Relaxed structures: Sr2HfS4

In Sr2HfS4, one S atom in 16 (next to 2 Hf) was replaced by F or Te. All runs used one cell of 28 atoms, in which the atoms and the lattice relaxed.

Sr2HfS4 (Pbam), relaxed in vdW-DF3-opt2 (Quantum ESPRESSO):
{"group": "Pbam", "cell": {"a": 7.309, "b": 11.794, "c": 3.974}, "sites": [["Hf", "2b", 0, 0, 0.5], ["S", "4g", 0.2213, 0.0511, 0], ["S", "4h", 0.1232, 0.8019, 0.5], ["Sr", "4g", 0.0901, 0.3194, 0]]}

Sr2HfS4 (Pbam), relaxed in r2SCAN+D3(BJ)-ATM (our DFT code):
{"group": "Pbam", "cell": {"a": 7.31, "b": 11.87, "c": 3.977}, "sites": [["Hf", "2b", 0, 0, 0.5], ["S", "4g", 0.221, 0.0502, 0], ["S", "4h", 0.1228, 0.8035, 0.5], ["Sr", "4g", 0.089, 0.3193, 0]]}

F substituting for S (next to 2 Hf) in Sr2HfS4 (Pbam), 1 in 16, spin-polarized, relaxed in r2SCAN (our DFT code):
28
Lattice="0 0 7.8956 7.3904 0.0191 3.9478 0.031 11.9654 0" pbc="T T T"
S 2.843 3.615 1.927
S 0.921 9.646 1.964
S 1.584 0.578 3.948
Sr 4.393 2.176 3.948
Sr 0.775 3.786 3.948
S 5.366 5.407 3.948
S 2.09 6.563 3.948
Sr 6.742 8.175 3.948
Sr 3.046 9.805 3.948
S 5.673 11.377 3.948
S 6.639 2.382 5.828
Hf 3.74 5.993 5.911
S 4.641 8.335 5.931
S 0.921 9.646 5.931
Hf 7.326 11.953 5.927
S 2.843 3.615 5.969
F 1.069 0.249 7.896
Sr 4.613 2.422 7.896
Sr 0.69 4.055 7.896
S 5.405 5.382 7.896
S 2.116 6.65 7.896
Sr 6.787 8.101 7.896
Sr 3.055 9.72 7.896
S 5.697 11.473 7.896
Hf 3.74 5.993 9.88
S 4.641 8.335 9.86
Hf 7.326 11.953 9.864
S 6.639 2.382 9.963

F substituting for S (next to 2 Hf) in Sr2HfS4 (Pbam), 1 in 16, spin-polarized, relaxed in PBEsol (our DFT code):
28
Lattice="0 0 7.8143 7.3381 0.0197 3.9072 0.0324 11.7365 0" pbc="T T T"
S 2.817 3.52 1.902
S 0.919 9.427 1.946
S 1.569 0.576 3.907
Sr 4.38 2.15 3.907
Sr 0.777 3.724 3.907
S 5.329 5.287 3.907
S 2.073 6.457 3.907
Sr 6.68 8.014 3.907
Sr 3.011 9.611 3.907
S 5.635 11.146 3.907
S 6.592 2.365 5.768
S 2.817 3.52 5.912
Hf 3.713 5.879 5.851
S 4.611 8.206 5.871
S 0.919 9.427 5.868
Hf 7.278 11.721 5.866
F 1.078 0.241 7.814
Sr 4.589 2.368 7.814
Sr 0.701 3.993 7.814
S 5.369 5.271 7.814
S 2.102 6.548 7.814
Sr 6.721 7.947 7.814
Sr 3.019 9.541 7.814
S 5.664 11.232 7.814
Hf 3.713 5.879 9.778
S 4.611 8.206 9.757
Hf 7.278 11.721 9.762
S 6.592 2.365 9.861

F substituting for S (next to 2 Hf) in Sr2HfS4 (Pbam), 1 in 16, spin-polarized, relaxed in r2SCAN+D3(BJ)-ATM (our DFT code):
28
Lattice="0 0 7.868 7.3546 0.0216 3.934 0.0351 11.8892 0" pbc="T T T"
S 2.824 3.585 1.92
S 0.925 9.571 1.96
S 1.594 0.58 3.934
Sr 4.367 2.153 3.934
Sr 0.763 3.769 3.934
S 5.34 5.374 3.934
S 2.073 6.527 3.934
Sr 6.709 8.124 3.934
Sr 3.038 9.748 3.934
S 5.661 11.298 3.934
S 6.601 2.374 5.808
S 2.824 3.585 5.948
Hf 3.719 5.958 5.894
S 4.617 8.294 5.916
S 0.925 9.571 5.908
Hf 7.306 11.878 5.908
F 1.105 0.241 7.868
Sr 4.579 2.386 7.868
Sr 0.683 4.031 7.868
S 5.381 5.344 7.868
S 2.098 6.616 7.868
Sr 6.752 8.051 7.868
Sr 3.041 9.707 7.868
S 5.677 11.394 7.868
Hf 3.719 5.958 9.842
S 4.617 8.294 9.82
Hf 7.306 11.878 9.829
S 6.601 2.374 9.928

Te substituting for S (next to 2 Hf) in Sr2HfS4 (Pbam), 1 in 16, relaxed in r2SCAN (our DFT code):
28
Lattice="0 0 8.0339 7.4178 0.0257 4.017 0.0416 12.0338 0" pbc="T T T"
S 2.837 3.716 2.035
Hf 3.736 6.04 2.035
S 0.883 9.649 2.032
S 1.566 0.581 4.017
Sr 4.391 2.171 4.017
Sr 0.705 3.812 4.017
S 5.368 5.459 4.017
S 2.111 6.629 4.017
Sr 6.759 8.239 4.017
Sr 3.046 9.879 4.017
S 5.826 11.459 4.017
S 6.554 2.375 5.994
S 2.837 3.716 5.999
Hf 3.736 6.04 5.998
S 4.639 8.382 6.008
S 0.883 9.649 6.002
Hf 7.356 12.006 6.124
Te 1.854 0.645 8.034
Sr 4.52 2.43 8.034
Sr 0.704 3.876 8.034
S 5.367 5.453 8.034
S 2.12 6.626 8.034
Sr 6.766 8.184 8.034
Sr 3.016 9.654 8.034
S 5.762 11.458 8.034
Hf 7.356 12.006 9.944
S 6.554 2.375 10.074
S 4.639 8.382 10.06

Te substituting for S (next to 2 Hf) in Sr2HfS4 (Pbam), 1 in 16, relaxed in PBEsol (our DFT code):
28
Lattice="0 0 7.9529 7.3581 0.0262 3.9764 0.0428 11.8056 0" pbc="T T T"
S 2.811 3.612 2.011
Hf 3.707 5.924 2.013
S 0.884 9.439 2.01
S 1.555 0.586 3.976
Sr 4.372 2.136 3.976
Sr 0.713 3.739 3.976
S 5.324 5.337 3.976
S 2.096 6.518 3.976
Sr 6.695 8.08 3.976
Sr 3.01 9.692 3.976
S 5.784 11.229 3.976
S 6.505 2.361 5.929
S 2.811 3.612 5.942
Hf 3.707 5.924 5.94
S 4.608 8.253 5.946
S 0.884 9.439 5.943
Hf 7.293 11.777 6.063
Te 1.829 0.653 7.953
Sr 4.496 2.369 7.953
Sr 0.711 3.819 7.953
S 5.324 5.339 7.953
S 2.105 6.513 7.953
Sr 6.7 8.03 7.953
Sr 2.986 9.476 7.953
S 5.7 11.231 7.953
Hf 7.293 11.777 9.843
S 6.505 2.361 9.977
S 4.608 8.253 9.96

Te substituting for S (next to 2 Hf) in Sr2HfS4 (Pbam), 1 in 16, relaxed in vdW-DF3-opt2 (Quantum ESPRESSO):
28
Lattice="0 0 7.9928 7.3804 0.0269 3.9964 0.0437 11.9002 0" pbc="T T T"
S 2.817 3.652 2.022
Hf 3.72 5.976 2.023
S 0.891 9.518 2.02
S 1.564 0.591 3.996
Sr 4.367 2.14 3.996
Sr 0.705 3.776 3.996
S 5.35 5.382 3.996
S 2.095 6.571 3.996
Sr 6.73 8.134 3.996
Sr 3.031 9.78 3.996
S 5.788 11.315 3.996
S 6.519 2.372 5.957
S 2.817 3.652 5.971
Hf 3.72 5.976 5.969
S 4.627 8.315 5.975
S 0.891 9.518 5.973
Hf 7.313 11.868 6.091
Te 1.844 0.653 7.993
Sr 4.507 2.394 7.993
Sr 0.702 3.851 7.993
S 5.352 5.384 7.993
S 2.105 6.567 7.993
Sr 6.733 8.088 7.993
Sr 3.007 9.558 7.993
S 5.711 11.319 7.993
Hf 7.313 11.868 9.894
S 6.519 2.372 10.028
S 4.627 8.315 10.011

Te substituting for S (next to 2 Hf) in Sr2HfS4 (Pbam), 1 in 16, relaxed in r2SCAN+D3(BJ)-ATM (our DFT code):
28
Lattice="0 0 8.0039 7.3847 0.0258 4.0019 0.0418 11.969 0" pbc="T T T"
S 2.819 3.69 2.027
Hf 3.72 6.008 2.027
S 0.887 9.592 2.024
S 1.562 0.585 4.002
Sr 4.363 2.151 4.002
Sr 0.697 3.799 4.002
S 5.349 5.422 4.002
S 2.098 6.599 4.002
Sr 6.737 8.184 4.002
Sr 3.039 9.833 4.002
S 5.792 11.39 4.002
S 6.52 2.368 5.969
S 2.819 3.69 5.977
Hf 3.72 6.008 5.977
S 4.626 8.343 5.984
S 0.887 9.592 5.98
Hf 7.321 11.94 6.099
Te 1.844 0.647 8.004
Sr 4.499 2.41 8.004
Sr 0.695 3.864 8.004
S 5.349 5.418 8.004
S 2.107 6.597 8.004
Sr 6.742 8.135 8.004
Sr 3.013 9.613 8.004
S 5.725 11.391 8.004
Hf 7.321 11.94 9.909
S 6.52 2.368 10.038
S 4.626 8.343 10.023
